Relaxed structures: TiTa6W5

Films of TiTa6W5 with (001) faces were cut to different thicknesses. Each has the bulk's composition, and bare surfaces. Indices refer to the conventional cell of the ordered crystal (Immm). On the cubic axes of the simpler crystal in which Ti and W aren't told apart, (001) is of the type {110}. The in-plane lattice was held at the bulk's, and all atoms relaxed.

TiTa6W5 (Immm), relaxed in PBEsol:
{"group": "Immm", "cell": {"a": 4.539, "b": 6.429, "c": 13.643}, "sites": [["Ta", "4h", 0, 0.2462, 0.5], ["Ta", "8l", 0, 0.252, 0.1682], ["Ti", "2a", 0, 0, 0], ["W", "2d", 0, 0.5, 0], ["W", "4i", 0, 0, 0.3327], ["W", "4j", 0, 0.5, 0.3365]]}

The (001) surface of TiTa6W5 (Immm), 6.8 Å film, relaxed in r2SCAN:
12
Lattice="6.4709 0 0 0 4.5599 0 0 0 17.5887" pbc="T T F"
Ta 1.579 2.28 6.532
Ta 4.892 2.28 6.532
W 0 0 6.563
W 3.235 0 6.636
Ta 1.609 0 8.794
Ta 4.862 0 8.794
W 0 2.28 8.794
Ti 3.235 2.28 8.794
W 0 0 11.026
W 3.235 0 10.953
Ta 1.579 2.28 11.057
Ta 4.892 2.28 11.057

The (001) surface of TiTa6W5 (Immm), 6.8 Å film, relaxed in PBEsol:
12
Lattice="6.429 0 0 0 4.5388 0 0 0 17.5887" pbc="T T F"
Ta 1.576 2.269 6.544
Ta 4.853 2.269 6.544
W 0 0 6.578
W 3.214 0 6.639
Ta 1.602 0 8.794
Ta 4.827 0 8.794
W 0 2.269 8.794
Ti 3.214 2.269 8.794
W 3.214 0 10.95
W 0 0 11.011
Ta 1.576 2.269 11.045
Ta 4.853 2.269 11.045

The (001) surface of TiTa6W5 (Immm), 13.6 Å film, relaxed in r2SCAN:
24
Lattice="6.4709 0 0 0 4.5599 0 0 0 24.4109" pbc="T T F"
Ta 1.562 2.28 6.513
Ta 4.909 2.28 6.513
W 0 0 6.559
W 3.235 0 6.666
Ti 3.235 2.28 8.711
Ta 1.595 0 8.788
Ta 4.876 0 8.788
W 0 2.28 8.757
W 3.235 0 11.019
W 0 0 11.078
Ta 1.607 2.28 11.08
Ta 4.863 2.28 11.08
Ta 1.628 0 13.331
Ta 4.843 0 13.331
W 3.235 2.28 13.333
W 0 2.28 13.392
Ta 1.64 2.28 15.622
Ta 4.831 2.28 15.622
Ti 0 0 15.7
W 3.235 0 15.654
W 0 2.28 17.744
Ta 1.673 0 17.897
Ta 4.798 0 17.897
W 3.235 2.28 17.852

The (001) surface of TiTa6W5 (Immm), 13.6 Å film, relaxed in PBEsol:
24
Lattice="6.429 0 0 0 4.5388 0 0 0 24.4109" pbc="T T F"
W 0 0 6.602
Ta 1.562 2.269 6.555
Ta 4.867 2.269 6.555
W 3.214 0 6.694
Ti 3.214 2.269 8.747
Ta 1.592 0 8.811
Ta 4.837 0 8.811
W 0 2.269 8.781
W 3.214 0 11.039
W 0 0 11.081
Ta 1.6 2.269 11.087
Ta 4.829 2.269 11.087
Ta 1.614 0 13.324
Ta 4.815 0 13.324
W 3.214 2.269 13.33
W 0 2.269 13.372
W 3.214 0 15.63
Ta 1.623 2.269 15.6
Ta 4.806 2.269 15.6
Ti 0 0 15.664
W 0 2.269 17.717
W 3.214 2.269 17.808
Ta 1.652 0 17.855
Ta 4.777 0 17.855

The (001) surface of TiTa6W5 (Immm), 20.5 Å film, relaxed in r2SCAN:
36
Lattice="6.4709 0 0 0 4.5599 0 0 0 31.233" pbc="T T F"
W 0 0 6.531
Ta 1.563 2.28 6.486
Ta 4.908 2.28 6.486
W 3.235 0 6.641
W 0 2.28 8.732
Ti 3.235 2.28 8.682
Ta 1.594 0 8.764
Ta 4.877 0 8.764
W 0 0 11.049
W 3.235 0 10.995
Ta 1.604 2.28 11.055
Ta 4.867 2.28 11.055
Ta 1.634 0 13.302
Ta 4.837 0 13.302
W 3.235 2.28 13.309
W 0 2.28 13.379
Ti 0 0 15.617
W 3.235 0 15.617
Ta 1.649 2.28 15.617
Ta 4.822 2.28 15.617
Ta 1.634 0 17.931
Ta 4.837 0 17.931
W 0 2.28 17.855
W 3.235 2.28 17.924
W 0 0 20.184
W 3.235 0 20.238
Ta 1.604 2.28 20.178
Ta 4.867 2.28 20.178
Ta 1.594 0 22.469
Ta 4.877 0 22.469
W 0 2.28 22.501
Ti 3.235 2.28 22.551
W 3.235 0 24.592
W 0 0 24.702
Ta 1.563 2.28 24.747
Ta 4.908 2.28 24.747

The (001) surface of TiTa6W5 (Immm), 20.5 Å film, relaxed in PBEsol:
36
Lattice="6.429 0 0 0 4.5388 0 0 0 31.233" pbc="T T F"
W 0 0 6.604
Ta 1.564 2.269 6.557
Ta 4.865 2.269 6.557
W 3.214 0 6.696
Ta 1.591 0 8.815
Ta 4.838 0 8.815
W 0 2.269 8.785
Ti 3.214 2.269 8.75
W 3.214 0 11.042
W 0 0 11.082
Ta 1.598 2.269 11.089
Ta 4.831 2.269 11.089
Ta 1.619 0 13.325
Ta 4.81 0 13.325
W 3.214 2.269 13.333
W 0 2.269 13.385
Ti 0 0 15.617
W 3.214 0 15.617
Ta 1.631 2.269 15.617
Ta 4.798 2.269 15.617
W 0 2.269 17.849
Ta 1.619 0 17.908
Ta 4.81 0 17.908
W 3.214 2.269 17.9
Ta 1.598 2.269 20.144
Ta 4.831 2.269 20.144
W 0 0 20.151
W 3.214 0 20.191
Ta 1.591 0 22.418
Ta 4.838 0 22.418
W 0 2.269 22.448
Ti 3.214 2.269 22.483
W 3.214 0 24.537
W 0 0 24.629
Ta 1.564 2.269 24.676
Ta 4.865 2.269 24.676
